Relaxed structures: Zr2Nb2CN

One point defect at a time was put into Zr2Nb2CN: C-on-N antisite; Zr vacancy (next to 1 N). The perfect cell has 24 atoms. Its lattice was held, and the atoms relaxed.

Zr2Nb2CN (P4mm), relaxed in r2SCAN:
{"group": "P4mm", "cell": {"a": 3.151, "c": 9.157}, "sites": [["C", "1a", 0, 0, 0.8719], ["N", "1b", 0.5, 0.5, 0.1278], ["Nb", "1a", 0, 0, 0.1119], ["Nb", "1b", 0.5, 0.5, 0.8919], ["Zr", "1a", 0, 0, 0.6207], ["Zr", "1b", 0.5, 0.5, 0.3758]]}

Zr2Nb2CN (P4mm), relaxed in r2SCAN+SOC:
{"group": "P4mm", "cell": {"a": 3.151, "c": 9.157}, "sites": [["C", "1a", 0, 0, 0.872], ["N", "1b", 0.5, 0.5, 0.1278], ["Nb", "1a", 0, 0, 0.1119], ["Nb", "1b", 0.5, 0.5, 0.8919], ["Zr", "1a", 0, 0, 0.6208], ["Zr", "1b", 0.5, 0.5, 0.3757]]}

A neutral C-on-N antisite in Zr2Nb2CN (P4mm), 24-atom cell, relaxed in r2SCAN:
{"group": "I4mm", "cell": {"a": 6.303, "c": 18.314}, "sites": [["C", "2a", 0, 0, 0.6854], ["C", "8c", 0.2494, 0.2494, 0.3137], ["N", "2a", 0, 0, 0.1864], ["N", "4b", 0, 0.5, 0.1865], ["Nb", "2a", 0, 0, 0.304], ["Nb", "2a", 0, 0, 0.8059], ["Nb", "4b", 0, 0.5, 0.3046], ["Nb", "8c", 0.2435, 0.2435, 0.6942], ["Zr", "2a", 0, 0, 0.064], ["Zr", "2a", 0, 0, 0.5582], ["Zr", "4b", 0, 0.5, 0.0619], ["Zr", "8c", 0.249, 0.249, 0.9397]]}

A neutral C-on-N antisite in Zr2Nb2CN (P4mm), 24-atom cell, relaxed in PBEsol:
{"group": "I4mm", "cell": {"a": 6.242, "c": 18.182}, "sites": [["C", "2a", 0, 0, 0.6862], ["C", "8c", 0.2498, 0.2498, 0.3138], ["N", "2a", 0, 0, 0.1859], ["N", "4b", 0, 0.5, 0.1864], ["Nb", "2a", 0, 0, 0.3042], ["Nb", "2a", 0, 0, 0.8061], ["Nb", "4b", 0, 0.5, 0.3048], ["Nb", "8c", 0.2462, 0.2462, 0.6938], ["Zr", "2a", 0, 0, 0.0636], ["Zr", "2a", 0, 0, 0.5598], ["Zr", "4b", 0, 0.5, 0.0625], ["Zr", "8c", 0.2496, 0.2496, 0.9392]]}

A neutral C-on-N antisite in Zr2Nb2CN (P4mm), 24-atom cell, relaxed in r2SCAN+SOC:
{"group": "I4mm", "cell": {"a": 6.303, "c": 18.314}, "sites": [["C", "2a", 0, 0, 0.6853], ["C", "8c", 0.2494, 0.2494, 0.3137], ["N", "2a", 0, 0, 0.1865], ["N", "4b", 0, 0.5, 0.1865], ["Nb", "2a", 0, 0, 0.3039], ["Nb", "2a", 0, 0, 0.806], ["Nb", "4b", 0, 0.5, 0.3046], ["Nb", "8c", 0.2431, 0.2431, 0.6941], ["Zr", "2a", 0, 0, 0.0641], ["Zr", "2a", 0, 0, 0.5581], ["Zr", "4b", 0, 0.5, 0.062], ["Zr", "8c", 0.249, 0.249, 0.9396]]}

A neutral Zr vacancy (next to 1 N) in Zr2Nb2CN (P4mm), 24-atom cell, relaxed in r2SCAN:
{"group": "I4mm", "cell": {"a": 6.303, "c": 18.314}, "sites": [["C", "8c", 0.2487, 0.2487, 0.3129], ["N", "2a", 0, 0, 0.1869], ["N", "2a", 0, 0, 0.6869], ["N", "4b", 0, 0.5, 0.1868], ["Nb", "2a", 0, 0, 0.3024], ["Nb", "2a", 0, 0, 0.8085], ["Nb", "4b", 0, 0.5, 0.3041], ["Nb", "8c", 0.2375, 0.2375, 0.6935], ["Zr", "2a", 0, 0, 0.0664], ["Zr", "4b", 0, 0.5, 0.0637], ["Zr", "8c", 0.248, 0.248, 0.9379]]}

A neutral Zr vacancy (next to 1 N) in Zr2Nb2CN (P4mm), 24-atom cell, relaxed in PBEsol:
{"group": "I4mm", "cell": {"a": 6.242, "c": 18.182}, "sites": [["C", "8c", 0.2491, 0.2491, 0.3132], ["N", "2a", 0, 0, 0.1863], ["N", "2a", 0, 0, 0.6873], ["N", "4b", 0, 0.5, 0.1868], ["Nb", "2a", 0, 0, 0.3024], ["Nb", "2a", 0, 0, 0.8083], ["Nb", "4b", 0, 0.5, 0.3044], ["Nb", "8c", 0.2389, 0.2389, 0.6932], ["Zr", "2a", 0, 0, 0.066], ["Zr", "4b", 0, 0.5, 0.0643], ["Zr", "8c", 0.2486, 0.2486, 0.9377]]}

A neutral Zr vacancy (next to 1 N) in Zr2Nb2CN (P4mm), 24-atom cell, relaxed in r2SCAN+SOC:
{"group": "I4mm", "cell": {"a": 6.303, "c": 18.314}, "sites": [["C", "8c", 0.2487, 0.2487, 0.3129], ["N", "2a", 0, 0, 0.1869], ["N", "2a", 0, 0, 0.6868], ["N", "4b", 0, 0.5, 0.1868], ["Nb", "2a", 0, 0, 0.3024], ["Nb", "2a", 0, 0, 0.8085], ["Nb", "4b", 0, 0.5, 0.3041], ["Nb", "8c", 0.2376, 0.2376, 0.6935], ["Zr", "2a", 0, 0, 0.0664], ["Zr", "4b", 0, 0.5, 0.0637], ["Zr", "8c", 0.2481, 0.2481, 0.9379]]}
